Relaxed structures: Ti5Co4Ag

A uniaxial stress strained Ti5Co4Ag along [110]. Positive strain is tensile. Indices refer to the conventional cell of the ordered crystal (P4/mmm). The atoms and the rest of the lattice relaxed, so that the only stress is the imposed one.

Ti5Co4Ag (P4/mmm), +0.5% uniaxial strain along [110], spin-polarized, relaxed in PBEsol (VASP):
{"group": "Cmmm", "cell": {"a": 4.088, "b": 4.113, "c": 15.978}, "sites": [["Ag", "2c", 0, 0.5, 0.5], ["Co", "4l", 0, 0.5, 0.0929], ["Co", "4l", 0, 0.5, 0.277], ["Ti", "2a", 0, 0, 0], ["Ti", "4k", 0, 0, 0.1866], ["Ti", "4k", 0, 0, 0.3738]]}

Ti5Co4Ag (P4/mmm), +1% uniaxial strain along [110], spin-polarized, relaxed in PBEsol (VASP):
{"group": "Cmmm", "cell": {"a": 4.086, "b": 4.133, "c": 15.927}, "sites": [["Ag", "2c", 0, 0.5, 0.5], ["Co", "4l", 0, 0.5, 0.0927], ["Co", "4l", 0, 0.5, 0.2769], ["Ti", "2a", 0, 0, 0], ["Ti", "4k", 0, 0, 0.1865], ["Ti", "4k", 0, 0, 0.3738]]}

Ti5Co4Ag (P4/mmm), +1.5% uniaxial strain along [110], spin-polarized, relaxed in PBEsol (VASP):
{"group": "Cmmm", "cell": {"a": 4.083, "b": 4.153, "c": 15.876}, "sites": [["Ag", "2c", 0, 0.5, 0.5], ["Co", "4l", 0, 0.5, 0.0925], ["Co", "4l", 0, 0.5, 0.2769], ["Ti", "2a", 0, 0, 0], ["Ti", "4k", 0, 0, 0.1865], ["Ti", "4k", 0, 0, 0.3738]]}

Ti5Co4Ag (P4/mmm), +1.5% uniaxial strain along [110], other dimensions held, spin-polarized, relaxed in PBEsol (VASP):
{"group": "Cmmm", "cell": {"a": 4.092, "b": 4.153, "c": 16.021}, "sites": [["Ag", "2c", 0, 0.5, 0.5], ["Co", "4l", 0, 0.5, 0.0927], ["Co", "4l", 0, 0.5, 0.2767], ["Ti", "2a", 0, 0, 0], ["Ti", "4k", 0, 0, 0.1864], ["Ti", "4k", 0, 0, 0.3735]]}
